Relaxed structures: CdSnS2

Hydrostatic pressure was applied to CdSnS2. The atoms and the lattice relaxed at each pressure.

CdSnS2 (P4mm), at 0.5 GPa, relaxed in rev-vdW-DF2 (VASP):
{"group": "P4mm", "cell": {"a": 5.016, "c": 3.796}, "sites": [["Cd", "1a", 0, 0, 0.2085], ["S", "2c", 0, 0.5, 0.0426], ["Sn", "1b", 0.5, 0.5, 0.7063]]}

CdSnS2 (P4mm), at 1 GPa, relaxed in rev-vdW-DF2 (VASP):
{"group": "P4mm", "cell": {"a": 5.0, "c": 3.744}, "sites": [["Cd", "1a", 0, 0, 0.2188], ["S", "2c", 0, 0.5, 0.0408], ["Sn", "1b", 0.5, 0.5, 0.6996]]}

CdSnS2 (P4mm), at 2 GPa, relaxed in rev-vdW-DF2 (VASP):
{"group": "P4mm", "cell": {"a": 4.96, "c": 3.646}, "sites": [["Cd", "1a", 0, 0, 0.2462], ["S", "2c", 0, 0.5, 0.0342], ["Sn", "1b", 0.5, 0.5, 0.6853]]}
